Computed properties of Cs3RbO2 (R-3m)

This crystal was built from Cs2O (R-3m) by replacing 25% of the Cs by Rb in an ordered pattern.

Structure relaxed by PBEsol in the program GPAW. Also run on that structure: the hybrid HSE06 (VASP). Relaxed separately: the machine-learned potential SevenNet-l3i5+D3(BJ) and r2SCAN (VASP).

Computing times, on virtual CPUs of a shared server
Method | k-points | One run
PBEsol (GPAW) | 4×4×4 | 3.6 min on 8 CPUs
r2SCAN (VASP) | 4×4×4 | not given
HSE06 (VASP) | 2×2×2 | not given
SevenNet-l3i5+D3(BJ) | n/a | under 1 s on 1 CPU
One run is the wall time to compute the 12-atom cell from scratch, at fixed geometry with those k-points, plus any analysis of its bands, orbitals and charges, which differs between methods.

The crystal is trigonal, R-3m (No. 166, hexagonal axes), with a = 8.251 Å, c = 20.295 Å. Its sites are O 3a (0, 0, 0), 9e (0, 1/2, 0); Rb 6c (0, 0, 0.2675); Cs 18h (0.1670, 0.3340, 0.0740). Cs has 3 O at 2.81 to 2.82 Å; Rb has 3 O at 2.73 Å.

Band gap (eV): PBEsol gives 0.71, HSE06 gives 1.68, r2SCAN gives 1.08
Formation energy (eV/atom): PBEsol gives −1.036, SevenNet-l3i5+D3(BJ) gives −1.079
Volume per atom (Å³): PBEsol gives 33.24, SevenNet-l3i5+D3(BJ) gives 33.84, r2SCAN gives 33.47
Bulk modulus (GPa): SevenNet-l3i5+D3(BJ) gives 14

In PBEsol the gap is indirect; the valence edge is mainly O p; the conduction edge is mainly Cs s and Cs p. Local-orbital LDA in the program CP2K disagrees on the volume per atom, giving 29.81 Å³.

At 0 K, SevenNet-l3i5+D3(BJ) finds no imaginary vibration at the zone centre.